Computed properties of SrCaAlTaO6 (F-43m)

SrCaAlTaO6 was modelled from SrCaFeNbO6 (F-43m) by replacing Nb by Ta, then replacing Fe by Al.

Structure relaxed by PBEsol in the program VASP. Relaxed separately: the machine-learned potential PET-OMat-S.

Computing times, on virtual CPUs of a shared server
Method | k-points | One run
PBEsol (VASP) | 7×7×7 | 93 s on 1 CPU
PET-OMat-S | n/a | under 1 s on 1 CPU
One run is the wall time to compute the 10-atom cell from scratch, at fixed geometry with those k-points, plus any analysis of its bands, orbitals and charges, which differs between methods.

A machine-learned potential finds that this structure, once disturbed, distorts and gains at least 13 meV per atom.

The crystal is cubic (F-43m). Its primitive cell in extended XYZ format, in Å:
10
Lattice="0 3.8622 3.8622 3.8622 0 3.8622 3.8622 3.8622 0" pbc="T T T"
O 1.891 3.862 3.862
O 5.834 3.862 3.862
O 3.862 1.891 3.862
O 3.862 5.834 3.862
O 3.862 3.862 1.891
O 3.862 3.862 5.834
Ca 1.931 1.931 1.931
Al 0 0 0
Sr 5.793 5.793 5.793
Ta 3.862 3.862 3.862

Ta has 6 O at 1.97 Å; Al has 6 O at 1.89 Å.

Property | Method and value
Band gap (eV) | PBEsol gives 3.56
Formation energy (eV/atom) | PBEsol gives −3.170
Volume per atom (Å³) | PBEsol gives 11.52, PET-OMat-S gives 11.88
Bulk modulus (GPa) | PET-OMat-S gives 172
Harmonic-mean electron mass (m_e) | PBEsol gives 0.746

In PBEsol the gap is direct; the valence edge is mainly O p; the conduction edge is mainly Ta d.

At 0 K, PET-OMat-S finds it unstable, with imaginary vibration at the zone centre (down to 138i cm⁻¹).